Relaxed structures: LiNaClBr

In strained LiNaClBr, one Br atom in 7 was replaced by S, Se or Te. All runs used one cell of 28 atoms, in which the atoms and the lattice normal to the strained plane relaxed.

LiNaClBr (R3m), under -1.5% of biaxial strain in the (0001) plane, relaxed in PBE:
{"group": "R3m", "cell": {"a": 3.893, "c": 19.749}, "sites": [["Br", "3a", 0, 0, 0.7421], ["Cl", "3a", 0, 0, 0.2564], ["Li", "3a", 0, 0, 0.9967], ["Na", "3a", 0, 0, 0.5048]]}

S substituting for Br in LiNaClBr (R3m), under -1.5% of biaxial strain in the (0001) plane, 1 in 7, spin-polarized, relaxed in PBE:
{"group": "R3", "cell": {"a": 10.301, "c": 19.79}, "sites": [["Br", "9b", 0.0525, 0.2421, 0.6942], ["Br", "9b", 0.1427, 0.7177, 0.0284], ["Cl", "3a", 0, 0, 0.5419], ["Cl", "9b", 0.0507, 0.2393, 0.2098], ["Cl", "9b", 0.1432, 0.7125, 0.5413], ["Li", "3a", 0, 0, 0.2805], ["Li", "9b", 0.0435, 0.2183, 0.9501], ["Li", "9b", 0.1436, 0.7189, 0.281], ["Na", "3a", 0, 0, 0.7888], ["Na", "9b", 0.0485, 0.2395, 0.4574], ["Na", "9b", 0.1494, 0.7139, 0.7909], ["S", "3a", 0, 0, 0.0297]]}

Se substituting for Br in LiNaClBr (R3m), under -1.5% of biaxial strain in the (0001) plane, 1 in 7, spin-polarized, relaxed in PBE:
{"group": "R3", "cell": {"a": 10.301, "c": 19.923}, "sites": [["Br", "9b", 0.0522, 0.2412, 0.6948], ["Br", "9b", 0.1425, 0.7165, 0.0282], ["Cl", "3a", 0, 0, 0.5422], ["Cl", "9b", 0.0479, 0.2404, 0.211], ["Cl", "9b", 0.1418, 0.7142, 0.5405], ["Li", "3a", 0, 0, 0.2833], ["Li", "9b", 0.0453, 0.2319, 0.9462], ["Li", "9b", 0.1446, 0.7168, 0.2822], ["Na", "3a", 0, 0, 0.7897], ["Na", "9b", 0.0476, 0.2385, 0.4567], ["Na", "9b", 0.1454, 0.7127, 0.7926], ["Se", "3a", 0, 0, 0.0282]]}

Te substituting for Br in LiNaClBr (R3m), under -1.5% of biaxial strain in the (0001) plane, 1 in 7, spin-polarized, relaxed in PBE:
{"group": "R3", "cell": {"a": 10.301, "c": 20.175}, "sites": [["Br", "9b", 0.0498, 0.2375, 0.6954], ["Br", "9b", 0.1424, 0.7146, 0.0273], ["Cl", "3a", 0, 0, 0.542], ["Cl", "9b", 0.0481, 0.2414, 0.2114], ["Cl", "9b", 0.1424, 0.7208, 0.5395], ["Li", "3a", 0, 0, 0.2851], ["Li", "9b", 0.042, 0.2472, 0.9443], ["Li", "9b", 0.1437, 0.7119, 0.2825], ["Na", "3a", 0, 0, 0.7921], ["Na", "9b", 0.0448, 0.236, 0.4555], ["Na", "9b", 0.1394, 0.7137, 0.7954], ["Te", "3a", 0, 0, 0.0268]]}
